Computed properties of CmNi2 (Fd-3m)

This crystal was modelled from CmPt2 (Fd-3m) by replacing Pt by Ni.

The geometry is from PBEsol (our DFT code, 420 eV cutoff) under symmetry constraints. Values from r2SCAN (our DFT code) and optPBE-vdW (VASP) follow a separate relaxation.

Computing times, on virtual CPUs of a shared Intel Xeon server
Method | k-points | One run
PBEsol (our DFT code) | 9×9×9 | 2.5 min on 1 CPU
optPBE-vdW (VASP) | 9×9×9 | not given
r2SCAN (our DFT code) | 9×9×9 | 2.6 min on 1 CPU
One run is the wall time to compute the 6-atom cell from scratch, at fixed geometry with those k-points, plus any analysis of its bands, orbitals and charges, which differs between methods.

The formation energy's elemental references include fcc Cm. Spin-orbit coupling is strong in a 5f shell, and a method leaves it out unless its name or settings say otherwise. PBEsol: Without a Hubbard U, the 5f levels lie too near the Fermi level, and PBEsol's volumes for magnetic 5f compounds are typically 4 to 5% below the measured ones. r2SCAN: A partly filled 5f shell can settle in one of several states, which need not be the lowest, nor the same in every cell. optPBE-vdW: Without a Hubbard U, the 5f levels lie too near the Fermi level. optPBE-vdW is a nonlocal van der Waals functional whose exchange was fitted to molecular dimers. Bulk CmNi2 was computed with parallel spins. At its relaxed geometry under PBEsol, the lower of two antiparallel starts ends about 60 meV per magnetic atom lower, so the moment, gap and stability given are not the ground state's.

Formation energy (eV/atom): PBEsol gives −0.442, r2SCAN gives −0.380, optPBE-vdW gives −0.450
Spin moment per atom (μB): PBEsol gives 2.32, r2SCAN gives 2.34, optPBE-vdW gives 2.33
Volume per atom (Å³): PBEsol gives 14.69, r2SCAN gives 15.23, optPBE-vdW gives 15.66
Bulk modulus (GPa): PBEsol gives 139, r2SCAN gives 129

It has no band gap in PBEsol, and the states at the Fermi level are mainly Ni d and Cm d.

At 0 K, PBEsol finds no imaginary vibration at the zone centre.

The crystal is cubic (Fd-3m). Its primitive cell in extended XYZ format, in Å:
6
Lattice="0 3.5321 3.5321 3.5321 0 3.5321 3.5321 3.5321 0" pbc="T T T"
Ni 0.883 0.883 0.883
Ni 0.883 2.649 2.649
Ni 2.649 2.649 0.883
Ni 2.649 0.883 2.649
Cm 5.298 5.298 5.298
Cm 3.532 3.532 3.532